Relaxed structures: CdZn5S3Se3

In CdZn5S3Se3, one Zn atom in 15 (site 3 of 5) was replaced by Li, B or Al. All runs used one cell of 36 atoms, in which the atoms and the lattice relaxed.

CdZn5S3Se3 (Cm), relaxed in r2SCAN:
{"group": "Cm", "cell": {"a": 14.701, "b": 3.953, "c": 9.463, "beta": 105.6}, "sites": [["Cd", "2a", 0.2771, 0, 0.0571], ["S", "2a", 0.1458, 0, 0.1857], ["S", "2a", 0.2629, 0.5, 0.8872], ["S", "2a", 0.4371, 0, 0.2448], ["Se", "2a", 0.0978, 0, 0.5696], ["Se", "2a", 0.3199, 0.5, 0.5076], ["Se", "2a", 0.4874, 0, 0.8535], ["Zn", "2a", 0.0558, 0.5, 0.1222], ["Zn", "2a", 0.1127, 0.5, 0.725], ["Zn", "2a", 0.2199, 0, 0.4376], ["Zn", "2a", 0.3869, 0.5, 0.7759], ["Zn", "2a", 0.4467, 0.5, 0.3838]]}

Li substituting for Zn (site 3 of 5) in CdZn5S3Se3 (Cm), 1 in 15, relaxed in r2SCAN:
36
Lattice="-7.3679 5.9006 -0.0005 7.3679 5.9006 0.0005 2.5433 0 -9.1201" pbc="T T T"
Cd 6.482 3.97 -8.61
Cd -0.88 5.901 -8.603
Cd 6.482 7.831 -8.61
Zn 3.062 1.975 -8.011
Zn 3.014 5.901 -8.019
Zn 3.062 9.826 -8.011
S 4.224 3.943 -7.432
S -3.144 5.901 -7.428
S 4.224 7.858 -7.432
S 0.997 1.969 -6.901
S 0.971 5.901 -6.872
S 0.997 9.833 -6.901
Zn 0.807 3.92 -5.604
Zn 8.149 5.901 -5.634
Zn 0.807 7.881 -5.604
Zn 4.645 3.926 -5.129
Zn -2.689 5.901 -5.132
Zn 4.645 7.876 -5.129
Se -1.392 3.929 -4.482
Se 5.975 5.901 -4.489
Se -1.392 7.872 -4.482
Se 2.545 3.948 -3.941
Se -4.828 5.901 -3.935
Se 2.545 7.854 -3.941
Zn 2.365 2.001 -2.535
Zn 2.365 9.8 -2.535
Li 2.362 5.901 -2.435
Zn -1.121 3.959 -2.023
Zn 6.275 5.901 -2.025
Zn -1.121 7.842 -2.023
Se 0.205 1.98 -1.347
Se 0.144 5.901 -1.312
Se 0.205 9.821 -1.347
S -3.233 3.924 -1.033
S 4.218 5.901 -1.024
S -3.233 7.877 -1.033

Li substituting for Zn (site 3 of 5) in CdZn5S3Se3 (Cm), 1 in 15, relaxed in PBEsol:
36
Lattice="-7.3204 5.8576 -0.0007 7.3204 5.8576 0.0007 2.5267 0 -9.0586" pbc="T T T"
Cd 6.441 3.943 -8.549
Cd -0.877 5.858 -8.546
Cd 6.441 7.773 -8.549
Zn 3.044 1.962 -7.958
Zn 2.993 5.858 -7.964
Zn 3.044 9.753 -7.958
S 4.201 3.917 -7.386
S -3.121 5.858 -7.381
S 4.201 7.799 -7.386
S 0.989 1.955 -6.858
S 0.989 9.76 -6.858
S 0.959 5.858 -6.83
Zn 0.801 3.892 -5.57
Zn 8.097 5.858 -5.599
Zn 0.801 7.824 -5.57
Zn 4.616 3.898 -5.098
Zn -2.67 5.858 -5.1
Zn 4.616 7.818 -5.098
Se 5.939 5.858 -4.456
Se -1.382 3.9 -4.449
Se -1.382 7.816 -4.449
Se 2.529 3.934 -3.912
Se -4.797 5.858 -3.909
Se 2.529 7.781 -3.912
Zn 2.35 1.99 -2.52
Zn 2.35 9.725 -2.52
Li 2.343 5.858 -2.405
Zn -1.119 3.928 -2.006
Zn 6.238 5.858 -2.009
Zn -1.119 7.787 -2.006
Se 0.205 1.968 -1.339
Se 0.144 5.858 -1.306
Se 0.205 9.748 -1.339
S -3.216 3.894 -1.019
S 4.19 5.858 -1.015
S -3.216 7.821 -1.019

Li substituting for Zn (site 3 of 5) in CdZn5S3Se3 (Cm), 1 in 15, relaxed in r2SCAN+D4:
36
Lattice="-7.3408 5.8749 0.0004 7.3408 5.8749 -0.0004 2.5351 0 -9.0851" pbc="T T T"
Cd 6.457 3.954 -8.576
Cd -0.878 5.875 -8.568
Cd 6.457 7.796 -8.576
Zn 3.052 1.967 -7.981
Zn 3.005 5.875 -7.989
Zn 3.052 9.783 -7.981
S 4.209 3.926 -7.403
S -3.132 5.875 -7.398
S 4.209 7.823 -7.403
S 0.994 1.961 -6.875
S 0.994 9.789 -6.875
S 0.968 5.875 -6.847
Zn 0.805 3.903 -5.583
Zn 8.121 5.875 -5.615
Zn 0.805 7.846 -5.583
Zn 4.627 3.91 -5.108
Zn -2.679 5.875 -5.11
Zn 4.627 7.84 -5.108
Se -1.385 3.912 -4.465
Se 5.956 5.875 -4.473
Se -1.385 7.838 -4.465
Se 2.535 3.938 -3.923
Se -4.81 5.875 -3.919
Se 2.535 7.812 -3.923
Zn 2.356 1.994 -2.526
Zn 2.356 9.756 -2.526
Li 2.351 5.875 -2.423
Zn -1.115 3.942 -2.015
Zn 6.252 5.875 -2.019
Zn -1.115 7.808 -2.015
Se 0.205 1.971 -1.342
Se 0.149 5.875 -1.309
Se 0.205 9.779 -1.342
S -3.219 3.907 -1.029
S 4.199 5.875 -1.026
S -3.219 7.843 -1.029

B substituting for Zn (site 3 of 5) in CdZn5S3Se3 (Cm), 1 in 15, relaxed in r2SCAN:
36
Lattice="-7.2989 5.8739 -0.017 7.2989 5.8739 0.017 2.4988 0 -9.0956" pbc="T T T"
Cd 6.421 3.988 -8.586
Cd -0.907 5.874 -8.585
Cd 6.421 7.76 -8.586
Zn 3.063 5.874 -8.052
Zn 3.004 1.961 -7.968
Zn 3.004 9.787 -7.968
S 4.168 3.914 -7.384
S -3.139 5.874 -7.404
S 4.168 7.834 -7.384
S 1.001 5.874 -6.919
S 0.968 1.981 -6.831
S 0.968 9.767 -6.831
Zn 0.749 3.968 -5.588
Zn 8.093 5.874 -5.584
Zn 0.749 7.78 -5.588
Zn 4.586 3.951 -5.092
Zn -2.712 5.874 -5.114
Zn 4.586 7.796 -5.092
Se -1.432 3.906 -4.478
Se 5.916 5.874 -4.483
Se -1.432 7.842 -4.478
Se -4.812 5.874 -3.877
Se 2.465 4.13 -3.776
Se 2.465 7.617 -3.776
B 2.411 5.874 -2.579
Zn 2.333 2.004 -2.437
Zn 2.333 9.743 -2.437
Zn -1.033 3.95 -2.058
Zn 6.131 5.874 -2.068
Zn -1.033 7.798 -2.058
Se 0.445 5.874 -1.479
Se 0.144 1.937 -1.311
S 3.842 5.874 -1.295
Se 0.144 9.811 -1.311
S -3.138 3.901 -1.029
S -3.138 7.846 -1.029

B substituting for Zn (site 3 of 5) in CdZn5S3Se3 (Cm), 1 in 15, relaxed in PBEsol:
36
Lattice="-7.2451 5.8429 -0.0169 7.2451 5.8429 0.0169 2.4804 0 -9.031" pbc="T T T"
Cd 6.365 3.947 -8.532
Cd -0.893 5.843 -8.523
Cd 6.365 7.738 -8.532
Zn 3.048 5.843 -7.994
Zn 2.983 1.949 -7.912
Zn 2.983 9.737 -7.912
S -3.111 5.843 -7.359
S 4.138 3.892 -7.332
S 4.138 7.794 -7.332
S 0.997 5.843 -6.871
S 0.951 1.969 -6.793
S 0.951 9.717 -6.793
Zn 0.745 3.945 -5.552
Zn 8.032 5.843 -5.553
Zn 0.745 7.741 -5.552
Zn 4.549 3.933 -5.052
Zn -2.69 5.843 -5.084
Zn 4.549 7.753 -5.052
Se -1.422 3.885 -4.447
Se 5.872 5.843 -4.447
Se -1.422 7.801 -4.447
Se -4.778 5.843 -3.853
Se 2.446 4.111 -3.741
Se 2.446 7.574 -3.741
B 2.385 5.843 -2.545
Zn 2.317 1.993 -2.423
Zn 2.317 9.693 -2.423
Zn -1.018 3.929 -2.045
Zn 6.077 5.843 -2.045
Zn -1.018 7.757 -2.045
Se 0.45 5.843 -1.468
Se 0.143 1.925 -1.302
S 3.814 5.843 -1.262
Se 0.143 9.761 -1.302
S -3.111 3.888 -1.022
S -3.111 7.798 -1.022

B substituting for Zn (site 3 of 5) in CdZn5S3Se3 (Cm), 1 in 15, relaxed in r2SCAN+D4:
36
Lattice="-7.2728 5.8489 -0.0136 7.2728 5.8489 0.0136 2.494 0 -9.0613" pbc="T T T"
Cd 6.4 3.973 -8.555
Cd 6.4 7.725 -8.555
Cd -0.902 5.849 -8.549
Zn 3.052 5.849 -8.026
Zn 2.997 1.953 -7.94
Zn 2.997 9.745 -7.94
S 4.156 3.898 -7.358
S -3.126 5.849 -7.373
S 4.156 7.8 -7.358
S 1.002 5.849 -6.892
S 0.968 1.973 -6.806
S 0.968 9.725 -6.806
Zn 0.747 3.951 -5.566
Zn 8.067 5.849 -5.566
Zn 0.747 7.747 -5.566
Zn 4.57 3.933 -5.074
Zn -2.701 5.849 -5.092
Zn 4.57 7.765 -5.074
Se -1.424 3.889 -4.458
Se 5.897 5.849 -4.47
Se -1.424 7.808 -4.458
Se -4.793 5.849 -3.858
Se 2.46 4.111 -3.764
Se 2.46 7.587 -3.764
B 2.412 5.849 -2.575
Zn 2.324 1.998 -2.428
Zn 2.324 9.7 -2.428
Zn 6.11 5.849 -2.063
Zn -1.029 3.938 -2.046
Zn -1.029 7.76 -2.046
Se 0.447 5.849 -1.473
Se 0.144 1.929 -1.307
S 3.836 5.849 -1.293
Se 0.144 9.768 -1.307
S -3.127 3.884 -1.023
S -3.127 7.814 -1.023

Al substituting for Zn (site 3 of 5) in CdZn5S3Se3 (Cm), 1 in 15, relaxed in r2SCAN:
36
Lattice="-7.3486 5.9536 -0.0227 7.3486 5.9536 0.0227 2.509 0 -9.1689" pbc="T T T"
Cd -0.92 5.954 -8.662
Cd 6.445 3.951 -8.622
Cd 6.445 7.956 -8.622
Zn 3.028 1.976 -8.019
Zn 3.066 5.954 -8.001
Zn 3.028 9.931 -8.019
S -3.17 5.954 -7.469
S 4.175 3.96 -7.444
S 4.175 7.947 -7.444
S 0.964 1.984 -6.912
S 0.972 5.954 -6.949
S 0.964 9.923 -6.912
Zn 0.735 3.981 -5.697
Zn 0.735 7.926 -5.697
Zn 8.113 5.954 -5.643
Zn 4.669 3.975 -5.163
Zn -2.721 5.954 -5.174
Zn 4.669 7.932 -5.163
Se -1.425 3.973 -4.52
Se 5.933 5.954 -4.493
Se -1.425 7.934 -4.52
Se -4.853 5.954 -3.957
Se 2.492 3.987 -3.925
Se 2.492 7.92 -3.925
Zn 2.349 1.956 -2.477
Al 2.367 5.954 -2.544
Zn 2.349 9.951 -2.477
Zn -1.088 3.943 -2.087
Zn 6.28 5.954 -2.066
Zn -1.088 7.964 -2.087
Se 0.236 5.954 -1.36
Se 0.174 1.979 -1.318
Se 0.174 9.928 -1.318
S -3.184 3.972 -1.057
S 4.095 5.954 -1.083
S -3.184 7.935 -1.057

Al substituting for Zn (site 3 of 5) in CdZn5S3Se3 (Cm), 1 in 15, relaxed in PBEsol:
36
Lattice="-7.3001 5.9226 -0.0212 7.3001 5.9226 0.0212 2.4942 0 -9.106" pbc="T T T"
Cd 6.392 3.925 -8.565
Cd -0.915 5.923 -8.607
Cd 6.392 7.92 -8.565
Zn 3.008 1.965 -7.966
Zn 3.008 9.88 -7.966
Zn 3.045 5.923 -7.95
S 4.147 3.94 -7.395
S -3.146 5.923 -7.421
S 4.147 7.906 -7.395
S 0.95 1.973 -6.872
S 0.96 5.923 -6.905
S 0.95 9.873 -6.872
Zn 0.731 3.96 -5.662
Zn 0.731 7.885 -5.662
Zn 8.059 5.923 -5.609
Zn 4.641 3.955 -5.128
Zn -2.699 5.923 -5.141
Zn 4.641 7.89 -5.128
Se -1.414 3.954 -4.492
Se 5.895 5.923 -4.463
Se -1.414 7.892 -4.492
Se 2.478 3.956 -3.908
Se -4.82 5.923 -3.931
Se 2.478 7.889 -3.908
Zn 2.337 1.948 -2.458
Al 2.36 5.923 -2.514
Zn 2.337 9.897 -2.458
Zn -1.077 3.924 -2.071
Zn -1.077 7.921 -2.071
Zn 6.244 5.923 -2.047
Se 0.177 1.971 -1.308
Se 0.224 5.923 -1.342
Se 0.177 9.874 -1.308
S -3.162 3.951 -1.039
S 4.09 5.923 -1.044
S -3.162 7.894 -1.039

Al substituting for Zn (site 3 of 5) in CdZn5S3Se3 (Cm), 1 in 15, relaxed in r2SCAN+D4:
36
Lattice="-7.3178 5.9335 -0.0242 7.3178 5.9335 0.0242 2.4965 0 -9.1315" pbc="T T T"
Cd 6.417 3.94 -8.585
Cd -0.919 5.933 -8.629
Cd 6.417 7.927 -8.585
Zn 3.015 1.968 -7.984
Zn 3.055 5.933 -7.965
Zn 3.015 9.899 -7.984
S 4.156 3.946 -7.413
S -3.158 5.933 -7.439
S 4.156 7.921 -7.413
S 0.958 1.977 -6.883
S 0.965 5.933 -6.922
S 0.958 9.89 -6.883
Zn 0.732 3.968 -5.677
Zn 0.732 7.899 -5.677
Zn 8.078 5.933 -5.62
Zn -2.711 5.933 -5.153
Zn 4.647 3.963 -5.141
Zn 4.647 7.904 -5.141
Se -1.42 3.96 -4.505
Se 5.907 5.933 -4.475
Se -1.42 7.907 -4.505
Se 2.478 3.972 -3.911
Se -4.835 5.933 -3.941
Se 2.478 7.895 -3.911
Zn 2.337 1.95 -2.466
Al 2.356 5.933 -2.533
Zn 2.337 9.917 -2.466
Zn -1.081 3.93 -2.081
Zn 6.254 5.933 -2.057
Zn -1.081 7.937 -2.081
Se 0.233 5.933 -1.351
Se 0.172 1.972 -1.31
Se 0.172 9.895 -1.31
S -3.17 3.958 -1.054
S 4.081 5.933 -1.077
S -3.17 7.909 -1.054
